Relaxed structures: CdZnO2

In CdZnO2, one Zn atom in 6 (site 2 of 2) was replaced by Al or Y. All runs used one cell of 24 atoms, in which the atoms and the lattice relaxed.

CdZnO2 (P2), relaxed in r2SCAN (VASP):
{"group": "P2", "cell": {"a": 4.907, "b": 4.851, "c": 7.454, "beta": 109.21}, "sites": [["Cd", "1c", 0.5, 0, 0], ["Cd", "2e", 0.33, 0.4998, 0.6604], ["O", "1b", 0, 0.7964, 0.5], ["O", "1d", 0.5, 0.2037, 0.5], ["O", "2e", 0.1303, 0.2547, 0.8326], ["O", "2e", 0.2981, 0.7451, 0.1676], ["Zn", "1a", 0, 0.5005, 0], ["Zn", "2e", 0.1648, 0.0001, 0.3292]]}

CdZnO2 (P2), relaxed in PBEsol (VASP):
{"group": "P2", "cell": {"a": 4.888, "b": 4.839, "c": 7.445, "beta": 109.16}, "sites": [["Cd", "1c", 0.5, 0, 0], ["Cd", "2e", 0.3305, 0.5, 0.6609], ["O", "1b", 0, 0.7952, 0.5], ["O", "1d", 0.5, 0.2049, 0.5], ["O", "2e", 0.1309, 0.2545, 0.8326], ["O", "2e", 0.2982, 0.7454, 0.1674], ["Zn", "1a", 0, 0.5, 0], ["Zn", "2e", 0.1649, 0, 0.3295]]}

Al substituting for Zn (site 2 of 2) in CdZnO2 (P2), 1 in 6, relaxed in r2SCAN (VASP):
24
Lattice="4.9593 -0.0006 4.828 -4.9593 0.0006 4.828 2.4806 -6.9259 0" pbc="T T T"
O 1.24 -3.463 1.009
O 3.461 -5.867 1.358
O -0.981 -1.059 1.358
Cd -0.013 -4.6 2.404
Cd 2.493 -2.325 2.404
Al 0 0 2.417
O 1.508 -5.871 3.482
O 0.973 -1.055 3.482
O -1.232 -3.513 3.866
O 3.713 -3.413 3.866
Cd -0.002 -6.902 4.827
Zn 2.495 -4.659 4.8
Zn -0.014 -2.267 4.8
Cd 2.483 -0.024 4.827
Zn -2.497 -4.662 4.856
Zn 4.977 -2.264 4.856
O 1.24 -3.463 5.755
O 3.538 -5.788 6.03
O -1.058 -1.138 6.03
Zn 0 0 7.244
Cd 0.007 -4.54 7.251
Cd 2.474 -2.385 7.251
O 1.408 -5.773 8.436
O 1.073 -1.153 8.436

Al substituting for Zn (site 2 of 2) in CdZnO2 (P2), 1 in 6, relaxed in PBEsol (VASP):
24
Lattice="4.929 -0.0009 4.8136 -4.929 0.0009 4.8136 2.4658 -6.9427 0" pbc="T T T"
O 1.233 -3.471 1.008
O 3.449 -5.877 1.346
O -0.983 -1.066 1.346
Cd -0.013 -4.611 2.395
Cd 2.478 -2.331 2.395
Al 0 0 2.411
O 1.491 -5.879 3.481
O 0.975 -1.064 3.481
O -1.225 -3.521 3.848
O 3.69 -3.422 3.848
Cd -0.002 -6.922 4.812
Zn -2.482 -4.676 4.839
Zn 2.48 -4.667 4.789
Zn -0.014 -2.276 4.789
Zn 4.948 -2.267 4.839
Cd 2.468 -0.021 4.812
O 1.233 -3.471 5.749
O 3.52 -5.802 6.012
O -1.055 -1.14 6.012
Cd 0.006 -4.554 7.232
Cd 2.459 -2.389 7.232
Zn 0 0 7.221
O 1.397 -5.788 8.409
O 1.069 -1.154 8.409

Y substituting for Zn (site 2 of 2) in CdZnO2 (P2), 1 in 6, relaxed in r2SCAN (VASP):
24
Lattice="4.9775 0.001 4.9283 -4.9775 -0.001 4.9283 2.4873 -7.1182 0" pbc="T T T"
O 1.244 -3.559 1.012
Cd -0.08 -4.626 2.448
Cd 2.567 -2.492 2.448
Y 0 0 2.458
O 1.333 -5.838 3.728
O 1.154 -1.281 3.728
O 3.742 -3.647 3.908
O -1.254 -3.471 3.908
Cd 4.983 -7.074 4.923
Zn -2.478 -4.69 4.872
Zn 4.965 -2.428 4.872
Cd -2.496 -0.044 4.923
Zn 2.483 -4.744 4.988
Zn 0.004 -2.374 4.988
O 1.244 -3.559 5.952
O -1.357 -5.833 6.106
O 3.844 -1.286 6.106
O 3.546 -5.937 6.185
O -1.059 -1.181 6.185
Cd 0.082 -4.714 7.407
Cd 2.405 -2.404 7.407
Zn 0 0 7.397
O 1.464 -5.928 8.628
O 1.023 -1.19 8.628

Y substituting for Zn (site 2 of 2) in CdZnO2 (P2), 1 in 6, relaxed in PBEsol (VASP):
24
Lattice="4.9477 0.0003 4.9102 -4.9477 -0.0003 4.9102 2.4734 -7.1195 0" pbc="T T T"
O 1.237 -3.56 1.02
Cd -0.079 -4.636 2.438
Cd 2.553 -2.483 2.438
Y 0 0 2.45
O 1.324 -5.842 3.713
O 1.149 -1.277 3.713
O 3.722 -3.638 3.888
O -1.249 -3.482 3.888
Cd 4.95 -7.077 4.908
Zn -2.468 -4.694 4.862
Zn 4.942 -2.426 4.862
Cd -2.477 -0.042 4.908
Zn 2.47 -4.744 4.959
Zn 0.003 -2.376 4.959
O 1.237 -3.56 5.932
O -1.345 -5.838 6.085
O 3.819 -1.281 6.085
O 3.524 -5.938 6.16
O -1.051 -1.181 6.16
Cd 0.081 -4.715 7.38
Cd 2.393 -2.405 7.38
Zn 0 0 7.373
O 1.449 -5.932 8.599
O 1.025 -1.188 8.599
